Relaxed structures: Sr2HfTiO6

In Sr2HfTiO6, every Ti atom was replaced by Zr, Nb or Sn. Each began in the structure of Sr2HfTiO6, and the atoms and the lattice relaxed within its symmetry.

Sr2HfNbO6 (P4/mmm), unstable to distortion according to a learned potential, relaxed in PBEsol (Quantum ESPRESSO):
{"group": "P4/mmm", "cell": {"a": 4.049, "c": 8.127}, "sites": [["Hf", "1c", 0.5, 0.5, 0], ["Nb", "1d", 0.5, 0.5, 0.5], ["O", "2e", 0, 0.5, 0.5], ["O", "2f", 0, 0.5, 0], ["O", "2h", 0.5, 0.5, 0.2528], ["Sr", "2g", 0, 0, 0.251]]}
